Relaxed structures: W3Mo

In W3Mo, every Mo atom was replaced by Nb, Ru or Ta. Each began in the structure of W3Mo, and the atoms and the lattice relaxed within its symmetry.

W3Mo (P2/m), relaxed in revTPSS (VASP):
{"group": "P2/m", "cell": {"a": 2.731, "b": 4.474, "c": 5.236, "beta": 99.95}, "sites": [["Mo", "1e", 0.5, 0.5, 0], ["W", "1f", 0, 0.5, 0.5], ["W", "2m", 0.2517, 0, 0.25]]}

W3Nb (P2/m), relaxed in revTPSS (VASP):
{"group": "P2/m", "cell": {"a": 2.758, "b": 4.51, "c": 5.284, "beta": 100.02}, "sites": [["Nb", "1e", 0.5, 0.5, 0], ["W", "1f", 0, 0.5, 0.5], ["W", "2m", 0.249, 0, 0.2516]]}

W3Ru (P2/m), relaxed in PBE (GPAW):
{"group": "P2/m", "cell": {"a": 2.753, "b": 4.428, "c": 5.211, "beta": 100.44}, "sites": [["Ru", "1e", 0.5, 0.5, 0], ["W", "1f", 0, 0.5, 0.5], ["W", "2m", 0.2351, 0, 0.2507]]}

W3Ru (P2/m), relaxed in revTPSS (VASP):
{"group": "P2/m", "cell": {"a": 2.734, "b": 4.4, "c": 5.18, "beta": 100.41}, "sites": [["Ru", "1e", 0.5, 0.5, 0], ["W", "1f", 0, 0.5, 0.5], ["W", "2m", 0.2353, 0, 0.2507]]}

W3Ru (P2/m), relaxed in PBEsol (SIESTA):
{"group": "P2/m", "cell": {"a": 2.732, "b": 4.392, "c": 5.174, "beta": 100.43}, "sites": [["Ru", "1e", 0.5, 0.5, 0], ["W", "1f", 0, 0.5, 0.5], ["W", "2m", 0.2339, 0, 0.2504]]}

W3Ta (P2/m), relaxed in PBEsol (VASP):
{"group": "P2/m", "cell": {"a": 2.758, "b": 4.496, "c": 5.271, "beta": 100.09}, "sites": [["Ta", "1e", 0.5, 0.5, 0], ["W", "1f", 0, 0.5, 0.5], ["W", "2m", 0.2457, 0, 0.2514]]}

W3Ta (P2/m), relaxed in revTPSS (VASP):
{"group": "P2/m", "cell": {"a": 2.765, "b": 4.504, "c": 5.279, "beta": 100.1}, "sites": [["Ta", "1e", 0.5, 0.5, 0], ["W", "1f", 0, 0.5, 0.5], ["W", "2m", 0.2458, 0, 0.2513]]}

W3Ta (P2/m), held on the lattice of W3Mo, relaxed in revTPSS (VASP):
{"group": "P2/m", "cell": {"a": 2.731, "b": 4.474, "c": 5.236, "beta": 99.95}, "sites": [["Ta", "1e", 0.5, 0.5, 0], ["W", "1f", 0, 0.5, 0.5], ["W", "2m", 0.2462, 0, 0.2511]]}

W3Ta (P2/m), held on the lattice of W3Mo, relaxed in PBEsol (SIESTA):
{"group": "P2/m", "cell": {"a": 2.726, "b": 4.468, "c": 5.226, "beta": 99.97}, "sites": [["Ta", "1e", 0.5, 0.5, 0], ["W", "1f", 0, 0.5, 0.5], ["W", "2m", 0.2463, 0, 0.2511]]}
